Trigonal MgYAu4Zn2 from first principles

The starting structure is a calculated one from the Alexandria database (agm004792540).

r2SCAN: meta-GGA DFT (our DFT code), gave the structure
PBEsol: plane-wave DFT (our DFT code), relaxed for itself
MACE-MPA-0: machine-learned potential, relaxed for itself

Computing times, on virtual CPUs of a shared AMD EPYC server
Method | k-points | One run
r2SCAN (our DFT code) | 9×9×9 | 97 s on 1 CPU
r2SCAN (VASP) | 9×9×9 | not given
PBEsol (our DFT code) | 9×9×9 | 64 s on 1 CPU
HSE06 (our DFT code) | 9×9×9 | 48 s on 16 CPUs
MACE-MPA-0 | n/a | under 1 s on 1 CPU
One run is the wall time to compute the 8-atom cell from scratch, at fixed geometry with those k-points, plus any analysis of its bands, orbitals and charges, which differs between methods.

The density of states is a broadened average over interpolated bands, and can be 20% or more from the value at the Fermi level itself.

The crystal is trigonal (R-3m). Its primitive cell in JSON:
{"lattice_angstrom": [[4.4828, 0.0, 0.0], [2.2414, -3.8822, 0.0], [0.0, 2.5882, -8.4228]], "species": ["Mg", "Zn", "Zn", "Y", "Au", "Au", "Au", "Au"], "fractional": [[0.5, 0.0, 0.5], [0.243, 0.5139, 0.2709], [0.757, 0.4861, 0.7291], [0.0, 0.0, 0.0], [0.1268, 0.7463, 0.6195], [0.8732, 0.2537, 0.3805], [0.3934, 0.2132, 0.8198], [0.6066, 0.7868, 0.1802]]}

Formation energy (eV/atom): r2SCAN gives −0.552, PBEsol gives −0.523, MACE-MPA-0 gives −0.525
Volume per atom (Å³): r2SCAN gives 18.32, PBEsol gives 17.85, MACE-MPA-0 gives 18.73
Bulk modulus (GPa): PBEsol gives 101, MACE-MPA-0 gives 72
Density of states at E_F (states/eV per atom): r2SCAN gives 0.36, PBEsol gives 0.37
Highest phonon at Γ (cm⁻¹): PBEsol gives 295, MACE-MPA-0 gives 253

It has no band gap in r2SCAN. It has none in HSE06 either.

At 0 K, PBEsol finds no imaginary vibration at the zone centre, though MACE-MPA-0 finds a vibration that is very soft or unstable.